Relaxed structures: GaAs

Films of GaAs with (110) faces were cut to different thicknesses. Each has the bulk's composition, and bare surfaces. The in-plane lattice was held at the bulk's, and all atoms relaxed.

The (110) surface of GaAs (F-43m), 6.0 Å film, relaxed in PBEsol (GPAW):
6
Lattice="5.6899 0 0 0 4.0234 0 0 0 17.0234" pbc="T T F"
As 2.878 2.012 6.26
Ga 1.638 0 6.885
As 5.472 0 8.512
Ga 3.989 2.012 8.512
Ga 1.638 0 10.138
As 2.878 2.012 10.763

The (110) surface of GaAs (F-43m), 10.1 Å film, relaxed in PBEsol (GPAW):
10
Lattice="5.6899 0 0 0 4.0234 0 0 0 21.0468" pbc="T T F"
As 2.922 2.012 6.263
Ga 1.732 0 6.964
Ga 4.118 2.012 8.439
As 5.552 0 8.519
Ga 1.312 0 10.523
As 2.757 2.012 10.523
As 5.552 0 12.528
Ga 4.118 2.012 12.608
Ga 1.732 0 14.083
As 2.922 2.012 14.784

The (110) surface of GaAs (F-43m), 14.1 Å film, relaxed in PBEsol (GPAW):
14
Lattice="5.6899 0 0 0 4.0234 0 0 0 25.0702" pbc="T T F"
As 2.947 2.012 6.257
Ga 1.76 0 6.967
Ga 4.155 2.012 8.424
As 5.587 0 8.531
Ga 1.348 0 10.541
As 2.781 2.012 10.5
As 5.604 0 12.535
Ga 4.18 2.012 12.535
Ga 1.348 0 14.53
As 2.781 2.012 14.57
As 5.587 0 16.539
Ga 4.155 2.012 16.646
Ga 1.76 0 18.104
As 2.947 2.012 18.814

The (110) surface of GaAs (F-43m), 18.1 Å film, relaxed in PBEsol (GPAW):
18
Lattice="5.6899 0 0 0 4.0234 0 0 0 29.0936" pbc="T T F"
As 2.963 2.012 6.254
Ga 1.777 0 6.968
Ga 4.173 2.012 8.42
As 5.604 0 8.534
Ga 1.364 0 10.546
As 2.797 2.012 10.495
As 5.625 0 12.546
Ga 4.202 2.012 12.521
Ga 1.368 0 14.547
As 2.79 2.012 14.547
As 5.625 0 16.548
Ga 4.202 2.012 16.572
Ga 1.364 0 18.547
As 2.797 2.012 18.599
As 5.604 0 20.56
Ga 4.173 2.012 20.673
Ga 1.777 0 22.126
As 2.963 2.012 22.839
